Crystal record: VWAgPt (Pmmm)

This crystal was modelled from VWRhPt (Pmmm) by replacing Rh by Ag.

How was it computed?
Our DFT code relaxed the cell in r2SCAN, with our DFT code's soft PAW datasets, plane waves to 500 eV, Gaussian smearing of 0.1 eV. A copy was also relaxed with the hybrid HSE06 (our DFT code).

Computing times, on virtual CPUs of a shared AMD EPYC server
Method | k-points | One run
r2SCAN (our DFT code) | 10×10×10 | 59 s on 1 CPU
revTPSS (VASP) | 10×10×10 | not given
HSE06 (our DFT code) | 8×8×8 | 32 s on 4 CPUs
HSE12s (our DFT code) | 8×8×8 | 44 s on 4 CPUs
PBEsol+DMFT (w2dynamics) | 12×12×12 | not given
One run is the wall time to compute the 4-atom cell from scratch, at fixed geometry with those k-points, plus any analysis of its bands, orbitals and charges, which differs between methods. DMFT's k-points and times are for primitive cells, which can have fewer atoms, and one run covers its bands and all the iterations of its loop.

A machine-learned potential finds that this structure, once disturbed, distorts and gains at least 22 meV per atom. The plasma energy is the unscreened one, from the bands' slopes on the Fermi surface, which was sampled on a fine grid of its own, and not on the k-mesh. It is not the plasmon's energy, which is shifted by transitions between bands. Among metals that have been measured, Drude fits to optical data mostly come within 10% of such values for simple and noble metals. They are up to about 40% lower for transition metals and their compounds, and lower still for strongly correlated ones. The mean over directions is a root mean square. Spin-orbit coupling can matter with Pt and W: in tests on metals with 5d elements, it lowered the plasma energy by 5% typically and 17% at most. The product ρλ of resistivity and mean free path follows from the Fermi surface alone, which was sampled on a fine grid of its own, and not on the k-mesh. It assumes one mean free path λ for all electrons, and gives neither ρ nor λ by itself. The smaller it is, the less resistivity a thin film's or wire's surfaces add. As a guide to real films it is rough: among metals that have been measured, fits to resistivity against thickness match it for some, and are larger for most, at times tenfold. The mean over directions is a harmonic one. Spin-orbit coupling can matter with Pt and W: in tests on W and Pt, it raised ρλ by 10 to 25%. HSE06 tends to make a metal's bands too wide and its moments too large, so a GGA is often nearer to measurement.

Where are the atoms?
The crystal is orthorhombic (Pmmm). Its primitive cell in extended XYZ format, in Å:
4
Lattice="3.871 0 0 0 3.7461 0 0 0 4.1563" pbc="T T T"
V 0 0 0
Ag 0 1.873 2.078
W 1.936 1.873 0
Pt 1.936 0 2.078

What is known of its stability?
At 0 K, r2SCAN finds no imaginary vibration at the zone centre, though the machine-learned potential PET-OMat-S finds it unstable, with imaginary vibration in a supercell of 32 atoms (down to 55i cm⁻¹). In r2SCAN it is unstable against its elements.

What does the calculation predict?
Property | Method and value
Formation energy (eV/atom) | r2SCAN gives 0.181, HSE06 gives 0.214
Volume per atom (Å³) | r2SCAN gives 15.07, HSE06 gives 14.98
Drude plasma energy (mean over directions), in eV | r2SCAN gives 5.19
Resistivity times mean free path, ρλ (mean over directions), in 10⁻¹⁶ Ω m² | r2SCAN gives 7.55

It has no band gap in r2SCAN, and the states at the Fermi level are mainly V d and W d. It has none in HSE06 or HSE12s either. Dynamical mean-field theory (PBEsol+DMFT in w2dynamics; U = 4.9 eV and J = 0.64 eV on V d) describes the paramagnet at 600 K. Such results depend on U and J. The paramagnet is a Fermi liquid. It has a mass enhancement of 1.2 and no large unscreened d moment.